Relaxed structures: In2Ga2As3Sb

The amount of Pb in In2Ga2As3Sb was varied, by putting it in place of one In atom in cells of 32 and 16 atoms. In each cell the atoms and the lattice relaxed.

In2Ga2As3Sb (Amm2), relaxed in PBE (VASP):
{"group": "Amm2", "cell": {"a": 4.31, "b": 8.574, "c": 12.229}, "sites": [["As", "2a", 0, 0, 0.8848], ["As", "4e", 0.5, 0.2499, 0.6162], ["Ga", "2b", 0.5, 0, 0.5085], ["Ga", "2b", 0.5, 0, 0.9992], ["In", "4d", 0, 0.2409, 0.7455], ["Sb", "2a", 0, 0, 0.3841]]}

In2Ga2As3Sb (Amm2), relaxed in r2SCAN (VASP):
{"group": "Amm2", "cell": {"a": 4.254, "b": 8.457, "c": 12.078}, "sites": [["As", "2a", 0, 0, 0.885], ["As", "4e", 0.5, 0.2497, 0.116], ["Ga", "2b", 0.5, 0, 0.509], ["Ga", "2b", 0.5, 0, 0.9989], ["In", "4d", 0, 0.2409, 0.7454], ["Sb", "2a", 0, 0, 0.3845]]}

In2Ga2As3Sb (Amm2), relaxed in PBE+D3(BJ) (CP2K):
{"group": "Amm2", "cell": {"a": 4.269, "b": 8.489, "c": 12.118}, "sites": [["As", "2a", 0, 0, 0.8857], ["As", "4e", 0.5, 0.25, 0.616], ["Ga", "2b", 0.5, 0, 0.5083], ["Ga", "2b", 0.5, 0, 0.9996], ["In", "4d", 0, 0.2399, 0.7454], ["Sb", "2a", 0, 0, 0.3836]]}

Pb substituting for In in In2Ga2As3Sb (Amm2), 12.5% Pb, relaxed in PBE (VASP):
32
Lattice="-8.6652 0 0 4.3326 -8.6002 -0.0263 0 0.0375 12.2904" pbc="T T T"
Ga -2.15 -4.3 0.066
Ga 2.15 -4.3 0.066
As -2.056 -6.476 1.338
As 2.056 -6.476 1.338
As -6.494 -2.166 1.419
As -2.171 -2.166 1.419
Pb -4.333 -6.32 2.959
In 0 -6.349 3.038
In -4.333 -2.214 3.013
In 0 -2.216 2.991
As 0 -4.267 4.726
Sb -4.333 0.009 4.728
As -4.333 -4.21 4.815
Sb 0 -0.029 4.762
Ga -2.152 -8.567 6.242
Ga 2.152 -8.567 6.242
Ga -2.143 -4.26 6.159
Ga 2.143 -4.26 6.159
As -2.167 -6.424 7.567
As 2.167 -6.424 7.567
As -6.51 -2.115 7.582
As -2.155 -2.115 7.582
In 0 -6.511 9.143
In -4.333 -2.061 9.138
In -4.333 -6.502 9.152
In 0 -2.012 9.165
Sb 0 -4.262 10.822
As -4.333 -0.002 10.84
As 4.333 -8.565 10.863
Sb -4.333 -4.277 10.858
Ga -6.479 0 12.246
Ga -2.186 0 12.246

Pb substituting for In in In2Ga2As3Sb (Amm2), 12.5% Pb, relaxed in r2SCAN (VASP):
32
Lattice="-8.5466 0 0 4.2733 -8.4774 -0.0317 0 0.0451 12.1511" pbc="T T T"
Ga -2.115 -4.247 0.056
Ga 2.115 -4.247 0.056
As -2.017 -6.393 1.307
As 2.017 -6.393 1.307
As -6.405 -2.146 1.401
As -2.141 -2.146 1.401
Pb -4.273 -6.205 2.908
In 0 -6.255 2.996
In -4.273 -2.188 2.981
In 0 -2.179 2.961
As 0 -4.205 4.676
Sb -4.273 0.012 4.675
Sb 0 -0.009 4.702
As -4.273 -4.14 4.783
Ga -2.108 -4.185 6.096
Ga 2.108 -4.185 6.096
Ga -2.123 -8.425 6.164
Ga 2.123 -8.425 6.164
As -2.136 -6.321 7.479
As 2.136 -6.321 7.479
As -6.424 -2.068 7.491
As -2.123 -2.068 7.491
In -4.273 -6.411 9.044
In 0 -6.423 9.039
In -4.273 -2.035 9.027
In 0 -1.968 9.057
Sb -4.273 -4.217 10.734
Sb 0 -4.194 10.688
As -4.273 -0.01 10.718
As 0 0.038 10.779
Ga -6.385 -0.002 12.11
Ga -2.162 -0.002 12.11

Pb substituting for In in In2Ga2As3Sb (Amm2), 12.5% Pb, relaxed in PBE+D3(BJ) (CP2K):
32
Lattice="-8.584 0 0 4.292 -8.5192 -0.0292 0 0.0417 12.1769" pbc="T T T"
Ga -2.132 -4.257 0.075
Ga 2.132 -4.257 0.075
As -2.044 -6.419 1.328
As 2.044 -6.419 1.328
As -6.431 -2.14 1.403
As -2.153 -2.14 1.403
Pb -4.292 -6.262 2.939
In 0 -6.28 3.009
In -4.292 -2.204 2.979
In 0 -2.201 2.952
As 0 -4.221 4.684
Sb -4.292 0.006 4.673
Sb 0 -0.037 4.714
As -4.292 -4.173 4.774
Ga -2.116 -4.211 6.097
Ga 2.116 -4.211 6.097
Ga -2.125 -8.475 6.175
Ga 2.125 -8.475 6.175
As -2.147 -6.353 7.49
As 2.147 -6.353 7.49
As -6.451 -2.09 7.507
As -2.133 -2.09 7.507
In -4.292 -2.039 9.05
In 0 -6.453 9.053
In -4.292 -6.445 9.063
In 0 -1.987 9.085
Sb 0 -4.226 10.725
As -4.292 0 10.746
As 4.292 -8.481 10.771
Sb -4.292 -4.237 10.756
Ga -6.416 0.005 12.135
Ga -2.168 0.005 12.135

Pb substituting for In in In2Ga2As3Sb (Amm2), 25% Pb, relaxed in PBE (VASP):
16
Lattice="0 -8.6525 -0.0258 8.687 0 0 -4.3435 4.3447 6.1934" pbc="T T T"
Ga 2.146 -4.3 0.102
Ga 6.541 -4.3 0.102
As 2.249 -6.487 1.361
As 6.438 -6.487 1.361
As 2.183 -2.157 1.434
As 6.504 -2.157 1.434
Pb 0 -6.405 3.017
In 4.344 -6.382 3.044
In 0 -2.244 2.996
In 4.344 -2.241 3.031
As 4.344 -4.303 4.743
Sb 4.344 0.006 4.731
As 0 -4.251 4.796
Sb 0 -0.072 4.802
Ga -2.185 4.333 6.18
Ga 2.185 4.333 6.18

Pb substituting for In in In2Ga2As3Sb (Amm2), 25% Pb, relaxed in r2SCAN (VASP):
16
Lattice="0 -8.5135 -0.0509 8.5705 0 0 -4.2853 4.293 6.1331" pbc="T T T"
Ga 2.132 -0.038 0.012
Ga 6.438 -0.038 0.012
Ga 2.145 -4.251 0.064
Ga 6.426 -4.251 0.064
As 2.235 -6.401 1.31
As 6.336 -6.401 1.31
As 2.148 -2.154 1.419
As 6.422 -2.154 1.419
Pb 0 -6.169 2.915
In 4.285 -6.282 2.988
In 0 -2.177 2.98
In 4.285 -2.209 2.996
As 4.285 -4.243 4.695
Sb 0 0.032 4.681
Sb 4.285 0.004 4.688
As 0 -4.131 4.788

Pb substituting for In in In2Ga2As3Sb (Amm2), 25% Pb, relaxed in PBE+D3(BJ) (CP2K):
16
Lattice="0 -8.5659 -0.032 8.6055 0 0 -4.3027 4.3057 6.1373" pbc="T T T"
Ga 2.147 -0.004 0
Ga 6.458 -0.004 0
Ga 2.143 -4.274 0.085
Ga 6.462 -4.274 0.085
As 2.243 -6.425 1.356
As 6.362 -6.425 1.356
As 2.172 -2.143 1.403
As 6.433 -2.143 1.403
In 0 -2.227 2.935
Pb 0 -6.312 2.978
In 4.303 -6.303 3.045
In 4.303 -2.224 2.997
As 4.303 -4.243 4.725
Sb 0 -0.069 4.72
Sb 4.303 -0.003 4.692
As 0 -4.186 4.756
